Crystal record: Al3GaSnSb2Te (Cm)

Al3GaSnSb2Te was derived from Ga4SnSb2Te (I-42m) by replacing 75% of the Ga by Al in an ordered pattern.

How was it computed?
Structure relaxed by r2SCAN in our DFT code. Relaxed separately: the hybrid HSE06 (VASP), PBEsol (our DFT code) and the hybrid PBEsol0+SOC (our DFT code).

Computing times, on virtual CPUs of a shared AMD EPYC server
Method | k-points | One run
r2SCAN (our DFT code) | 6×6×6 | 2.5 min on 1 CPU
PBEsol (our DFT code) | 6×6×6 | 1.9 min on 1 CPU
r2SCAN+rVV10 (VASP) | 6×6×6 | not given
LMBJ (VASP) | 6×6×6 | not given
PBEsol0+SOC (our DFT code) | 3×3×3 | 2.6 min on 8 CPUs
HSE06 (VASP) | 3×3×3 | not given
One run is the wall time to compute the 8-atom cell from scratch, at fixed geometry with those k-points, plus any analysis of its bands, orbitals and charges, which differs between methods. Semilocal runs correct the energies, forces and stresses of PBEsol0+SOC (our DFT code) and HSE06 (VASP) for a coarse k-mesh, and a single run's time leaves them out.

PBEsol0 is a global hybrid on PBEsol. The HSE06 k-mesh is coarse, which can put its gap about 0.05 eV off.

Where are the atoms?
The crystal is monoclinic (Cm). Its primitive cell in POSCAR format:
Al3GaSnSb2Te
1.0
-3.0821 3.1067 6.22
3.1067 -3.0821 6.22
3.085 3.085 -6.2078
Al Ga Sn Sb Te
3 1 1 2 1
Direct
0.8857 0.3739 0.0072
0.6314 0.6314 0.5147
0.3739 0.8857 0.0072
0.1064 0.1064 0.4678
0.9997 0.9997 0.9959
0.2521 0.7528 0.5049
0.7528 0.2521 0.5049
0.498 0.498 0.9974

What does the calculation predict?
Property | Method and value
Band gap (eV) | r2SCAN gives 1.02, HSE06 gives 1.31, PBEsol gives 0.68
Formation energy (eV/atom) | r2SCAN gives −0.213, HSE06 gives −0.230, PBEsol gives −0.096
Volume per atom (Å³) | r2SCAN gives 29.81, HSE06 gives 29.77, PBEsol gives 29.47, PBEsol0+SOC gives 28.95
Harmonic-mean electron mass (m_e) | r2SCAN gives 0.157, PBEsol gives 0.140
Harmonic-mean hole mass (m_e) | r2SCAN gives 0.20, PBEsol gives 0.16

In r2SCAN the gap is indirect; the valence edge is mainly Sb p and Sn p.

What is known of its stability?
At 0 K, r2SCAN finds no imaginary vibration at the zone centre.